Relaxed structures: Ba4SeTe3

Hydrostatic pressure was applied to Ba4SeTe3. The atoms and the lattice relaxed at each pressure.

Ba4SeTe3 (Pmmm), relaxed in LDA (GPAW):
{"group": "Pmmm", "cell": {"a": 4.787, "b": 6.796, "c": 9.608}, "sites": [["Ba", "1a", 0, 0, 0], ["Ba", "1c", 0, 0, 0.5], ["Ba", "2t", 0.5, 0.5, 0.2626], ["Se", "1g", 0, 0.5, 0.5], ["Te", "1e", 0, 0.5, 0], ["Te", "2s", 0.5, 0, 0.2515]]}

Ba4SeTe3 (Pmmm), at 1.5 GPa, relaxed in r2SCAN (our DFT code):
{"group": "Pmmm", "cell": {"a": 4.844, "b": 6.877, "c": 9.722}, "sites": [["Ba", "1a", 0, 0, 0], ["Ba", "1c", 0, 0, 0.5], ["Ba", "2t", 0.5, 0.5, 0.2628], ["Se", "1g", 0, 0.5, 0.5], ["Te", "1e", 0, 0.5, 0], ["Te", "2s", 0.5, 0, 0.2517]]}

Ba4SeTe3 (Pmmm), at 1.5 GPa, relaxed in PBEsol (our DFT code):
{"group": "Pmmm", "cell": {"a": 4.765, "b": 6.766, "c": 9.567}, "sites": [["Ba", "1a", 0, 0, 0], ["Ba", "1c", 0, 0, 0.5], ["Ba", "2t", 0.5, 0.5, 0.2628], ["Se", "1g", 0, 0.5, 0.5], ["Te", "1e", 0, 0.5, 0], ["Te", "2s", 0.5, 0, 0.2513]]}

Ba4SeTe3 (Pmmm), at 1.5 GPa, relaxed in LDA (GPAW):
{"group": "Pmmm", "cell": {"a": 4.728, "b": 6.711, "c": 9.491}, "sites": [["Ba", "1a", 0, 0, 0], ["Ba", "1c", 0, 0, 0.5], ["Ba", "2t", 0.5, 0.5, 0.2626], ["Se", "1g", 0, 0.5, 0.5], ["Te", "1e", 0, 0.5, 0], ["Te", "2s", 0.5, 0, 0.2512]]}

Ba4SeTe3 (Pmmm), at 3 GPa, relaxed in r2SCAN (our DFT code):
{"group": "Pmmm", "cell": {"a": 4.786, "b": 6.794, "c": 9.607}, "sites": [["Ba", "1a", 0, 0, 0], ["Ba", "1c", 0, 0, 0.5], ["Ba", "2t", 0.5, 0.5, 0.2629], ["Se", "1g", 0, 0.5, 0.5], ["Te", "1e", 0, 0.5, 0], ["Te", "2s", 0.5, 0, 0.2514]]}

Ba4SeTe3 (Pmmm), at 3 GPa, relaxed in PBEsol (our DFT code):
{"group": "Pmmm", "cell": {"a": 4.71, "b": 6.687, "c": 9.459}, "sites": [["Ba", "1a", 0, 0, 0], ["Ba", "1c", 0, 0, 0.5], ["Ba", "2t", 0.5, 0.5, 0.2628], ["Se", "1g", 0, 0.5, 0.5], ["Te", "1e", 0, 0.5, 0], ["Te", "2s", 0.5, 0, 0.251]]}

Ba4SeTe3 (Pmmm), at 3 GPa, relaxed in LDA (GPAW):
{"group": "Pmmm", "cell": {"a": 4.677, "b": 6.639, "c": 9.391}, "sites": [["Ba", "1a", 0, 0, 0], ["Ba", "1c", 0, 0, 0.5], ["Ba", "2t", 0.5, 0.5, 0.2626], ["Se", "1g", 0, 0.5, 0.5], ["Te", "1e", 0, 0.5, 0], ["Te", "2s", 0.5, 0, 0.2509]]}

Ba4SeTe3 (Pmmm), at 4.5 GPa, relaxed in r2SCAN (our DFT code):
{"group": "Pmmm", "cell": {"a": 4.736, "b": 6.723, "c": 9.508}, "sites": [["Ba", "1a", 0, 0, 0], ["Ba", "1c", 0, 0, 0.5], ["Ba", "2t", 0.5, 0.5, 0.2629], ["Se", "1g", 0, 0.5, 0.5], ["Te", "1e", 0, 0.5, 0], ["Te", "2s", 0.5, 0, 0.2512]]}

Ba4SeTe3 (Pmmm), at 4.5 GPa, relaxed in PBEsol (our DFT code):
{"group": "Pmmm", "cell": {"a": 4.662, "b": 6.62, "c": 9.366}, "sites": [["Ba", "1a", 0, 0, 0], ["Ba", "1c", 0, 0, 0.5], ["Ba", "2t", 0.5, 0.5, 0.2628], ["Se", "1g", 0, 0.5, 0.5], ["Te", "1e", 0, 0.5, 0], ["Te", "2s", 0.5, 0, 0.2508]]}

Ba4SeTe3 (Pmmm), at 4.5 GPa, relaxed in LDA (GPAW):
{"group": "Pmmm", "cell": {"a": 4.633, "b": 6.576, "c": 9.304}, "sites": [["Ba", "1a", 0, 0, 0], ["Ba", "1c", 0, 0, 0.5], ["Ba", "2t", 0.5, 0.5, 0.2626], ["Se", "1g", 0, 0.5, 0.5], ["Te", "1e", 0, 0.5, 0], ["Te", "2s", 0.5, 0, 0.2507]]}

Ba4SeTe3 (Pmmm), at 6 GPa, relaxed in r2SCAN (our DFT code):
{"group": "Pmmm", "cell": {"a": 4.692, "b": 6.66, "c": 9.421}, "sites": [["Ba", "1a", 0, 0, 0], ["Ba", "1c", 0, 0, 0.5], ["Ba", "2t", 0.5, 0.5, 0.2629], ["Se", "1g", 0, 0.5, 0.5], ["Te", "1e", 0, 0.5, 0], ["Te", "2s", 0.5, 0, 0.251]]}

Ba4SeTe3 (Pmmm), at 6 GPa, relaxed in PBEsol (our DFT code):
{"group": "Pmmm", "cell": {"a": 4.619, "b": 6.559, "c": 9.283}, "sites": [["Ba", "1a", 0, 0, 0], ["Ba", "1c", 0, 0, 0.5], ["Ba", "2t", 0.5, 0.5, 0.2629], ["Se", "1g", 0, 0.5, 0.5], ["Te", "1e", 0, 0.5, 0], ["Te", "2s", 0.5, 0, 0.2506]]}

Ba4SeTe3 (Pmmm), at 6 GPa, relaxed in LDA (GPAW):
{"group": "Pmmm", "cell": {"a": 4.593, "b": 6.519, "c": 9.226}, "sites": [["Ba", "1a", 0, 0, 0], ["Ba", "1c", 0, 0, 0.5], ["Ba", "2t", 0.5, 0.5, 0.2627], ["Se", "1g", 0, 0.5, 0.5], ["Te", "1e", 0, 0.5, 0], ["Te", "2s", 0.5, 0, 0.2505]]}

Ba4SeTe3 (Pmmm), at 6 GPa, relaxed in r2SCAN+D4 (our DFT code):
{"group": "Pmmm", "cell": {"a": 4.68, "b": 6.644, "c": 9.398}, "sites": [["Ba", "1a", 0, 0, 0], ["Ba", "1c", 0, 0, 0.5], ["Ba", "2t", 0.5, 0.5, 0.263], ["Se", "1g", 0, 0.5, 0.5], ["Te", "1e", 0, 0.5, 0], ["Te", "2s", 0.5, 0, 0.251]]}
